Relaxed structures: TiNb2N3

In TiNb2N3, every Ti atom was replaced by Si or Hf. Each began in the structure of TiNb2N3, and the atoms and the lattice relaxed within its symmetry.

TiNb2N3 (P-3m1), unstable to distortion according to a learned potential, relaxed in PBE (GPAW):
{"group": "P-3m1", "cell": {"a": 3.06, "c": 7.661}, "sites": [["N", "1b", 0, 0, 0.5], ["N", "2d", "1/3", "2/3", 0.8442], ["Nb", "2d", "1/3", "2/3", 0.3274], ["Ti", "1a", 0, 0, 0]]}

HfNb2N3 (P-3m1), unstable to distortion according to a learned potential, relaxed in PBE (GPAW):
{"group": "P-3m1", "cell": {"a": 3.152, "c": 7.716}, "sites": [["Hf", "1a", 0, 0, 0], ["N", "1b", 0, 0, 0.5], ["N", "2d", "1/3", "2/3", 0.8312], ["Nb", "2d", "1/3", "2/3", 0.3369]]}

HfNb2N3 (P-3m1), held on the lattice of TiNb2N3, relaxed in PBE (GPAW):
{"group": "P-3m1", "cell": {"a": 3.06, "c": 7.661}, "sites": [["Hf", "1a", 0, 0, 0], ["N", "1b", 0, 0, 0.5], ["N", "2d", "1/3", "2/3", 0.8311], ["Nb", "2d", "1/3", "2/3", 0.3353]]}
